Relaxed structures: Mo3ReS8

A uniaxial stress strained Mo3ReS8 along [100]. Positive strain is tensile. Indices refer to the conventional cell of the ordered crystal (Imm2). On the hexagonal axes of the simpler crystal in which Mo and Re aren't told apart, [100] is of the type <11-20>. The atoms and the rest of the lattice relaxed, so that the only stress is the imposed one.

Mo3ReS8 (Imm2), relaxed in rev-vdW-DF2 (CP2K):
{"group": "Imm2", "cell": {"a": 3.172, "b": 24.685, "c": 5.516}, "sites": [["Mo", "2b", 0, 0.5, 0.3153], ["Mo", "4d", 0, 0.2499, 0.6662], ["Re", "2a", 0, 0, 0.3523], ["S", "4d", 0, 0.0661, 0.666], ["S", "4d", 0, 0.1859, 0.3327], ["S", "4d", 0, 0.3141, 0.3335], ["S", "4d", 0, 0.4386, 0.6678]]}

Mo3ReS8 (Imm2), -1.5% uniaxial strain along [100], relaxed in PBE+D3(BJ) (VASP):
{"group": "Imm2", "cell": {"a": 3.086, "b": 24.179, "c": 5.47}, "sites": [["Mo", "2b", 0, 0.5, 0.6856], ["Mo", "4d", 0, 0.2499, 0.3333], ["Re", "2a", 0, 0, 0.6475], ["S", "4d", 0, 0.0679, 0.3337], ["S", "4d", 0, 0.1848, 0.6657], ["S", "4d", 0, 0.3152, 0.6648], ["S", "4d", 0, 0.437, 0.336]]}

Mo3ReS8 (Imm2), -1.5% uniaxial strain along [100], relaxed in rev-vdW-DF2 (CP2K):
{"group": "Imm2", "cell": {"a": 3.125, "b": 24.784, "c": 5.535}, "sites": [["Mo", "2b", 0, 0.5, 0.6863], ["Mo", "4d", 0, 0.2499, 0.3332], ["Re", "2a", 0, 0, 0.6468], ["S", "4d", 0, 0.0665, 0.3357], ["S", "4d", 0, 0.1859, 0.6656], ["S", "4d", 0, 0.3141, 0.6647], ["S", "4d", 0, 0.4386, 0.3342]]}

Mo3ReS8 (Imm2), -0.75% uniaxial strain along [100], relaxed in PBE+D3(BJ) (VASP):
{"group": "Imm2", "cell": {"a": 3.11, "b": 24.14, "c": 5.461}, "sites": [["Mo", "2b", 0, 0.5, 0.3151], ["Mo", "4d", 0, 0.2499, 0.6664], ["Re", "2a", 0, 0, 0.3522], ["S", "4d", 0, 0.0677, 0.6671], ["S", "4d", 0, 0.1848, 0.3335], ["S", "4d", 0, 0.3151, 0.3344], ["S", "4d", 0, 0.437, 0.6649]]}

Mo3ReS8 (Imm2), -0.75% uniaxial strain along [100], relaxed in rev-vdW-DF2 (CP2K):
{"group": "Imm2", "cell": {"a": 3.148, "b": 24.737, "c": 5.525}, "sites": [["Mo", "2b", 0, 0.5, 0.3144], ["Mo", "4d", 0, 0.2499, 0.6665], ["Re", "2a", 0, 0, 0.3527], ["S", "4d", 0, 0.0663, 0.6651], ["S", "4d", 0, 0.1859, 0.3336], ["S", "4d", 0, 0.3141, 0.3344], ["S", "4d", 0, 0.4386, 0.6667]]}

Mo3ReS8 (Imm2), +0.75% uniaxial strain along [100], relaxed in PBE+D3(BJ) (VASP):
{"group": "Imm2", "cell": {"a": 3.157, "b": 24.053, "c": 5.444}, "sites": [["Mo", "2b", 0, 0.5, 0.3167], ["Mo", "4d", 0, 0.2499, 0.6657], ["Re", "2a", 0, 0, 0.3514], ["S", "4d", 0, 0.0674, 0.6688], ["S", "4d", 0, 0.1849, 0.3318], ["S", "4d", 0, 0.3151, 0.3325], ["S", "4d", 0, 0.4371, 0.667]]}

Mo3ReS8 (Imm2), +0.75% uniaxial strain along [100], relaxed in rev-vdW-DF2 (CP2K):
{"group": "Imm2", "cell": {"a": 3.196, "b": 24.636, "c": 5.506}, "sites": [["Mo", "2b", 0, 0.5, 0.3164], ["Mo", "4d", 0, 0.2499, 0.6659], ["Re", "2a", 0, 0, 0.3515], ["S", "4d", 0, 0.0659, 0.6668], ["S", "4d", 0, 0.1859, 0.3319], ["S", "4d", 0, 0.3141, 0.3326], ["S", "4d", 0, 0.4386, 0.6689]]}

Mo3ReS8 (Imm2), +1.5% uniaxial strain along [100], relaxed in PBE+D3(BJ) (VASP):
{"group": "Imm2", "cell": {"a": 3.18, "b": 24.01, "c": 5.435}, "sites": [["Mo", "2b", 0, 0.5, 0.3176], ["Mo", "4d", 0, 0.2499, 0.6655], ["Re", "2a", 0, 0, 0.3508], ["S", "4d", 0, 0.0672, 0.6695], ["S", "4d", 0, 0.1849, 0.331], ["S", "4d", 0, 0.3151, 0.3317], ["S", "4d", 0, 0.4372, 0.6681]]}

Mo3ReS8 (Imm2), +1.5% uniaxial strain along [100], relaxed in rev-vdW-DF2 (CP2K):
{"group": "Imm2", "cell": {"a": 3.22, "b": 24.588, "c": 5.496}, "sites": [["Mo", "2b", 0, 0.5, 0.3174], ["Mo", "4d", 0, 0.2499, 0.6657], ["Re", "2a", 0, 0, 0.3505], ["S", "4d", 0, 0.0657, 0.6674], ["S", "4d", 0, 0.1859, 0.3312], ["S", "4d", 0, 0.3141, 0.3318], ["S", "4d", 0, 0.4386, 0.67]]}

Mo3ReS8 (Imm2), +1.5% uniaxial strain along [100], other dimensions held, relaxed in PBE+D3(BJ) (VASP):
{"group": "Imm2", "cell": {"a": 3.18, "b": 24.098, "c": 5.452}, "sites": [["Mo", "2b", 0, 0.5, 0.6827], ["Mo", "4d", 0, 0.2499, 0.3344], ["Re", "2a", 0, 0, 0.6491], ["S", "4d", 0, 0.0669, 0.3308], ["S", "4d", 0, 0.1852, 0.6687], ["S", "4d", 0, 0.3149, 0.668], ["S", "4d", 0, 0.4375, 0.3322]]}

Mo3ReS8 (Imm2), +1.5% uniaxial strain along [100], other dimensions held, relaxed in rev-vdW-DF2 (CP2K):
{"group": "Imm2", "cell": {"a": 3.22, "b": 24.68, "c": 5.516}, "sites": [["Mo", "2b", 0, 0.5, 0.3172], ["Mo", "4d", 0, 0.2499, 0.6658], ["Re", "2a", 0, 0, 0.3506], ["S", "4d", 0, 0.0654, 0.667], ["S", "4d", 0, 0.1862, 0.3315], ["S", "4d", 0, 0.3138, 0.3322], ["S", "4d", 0, 0.439, 0.6696]]}
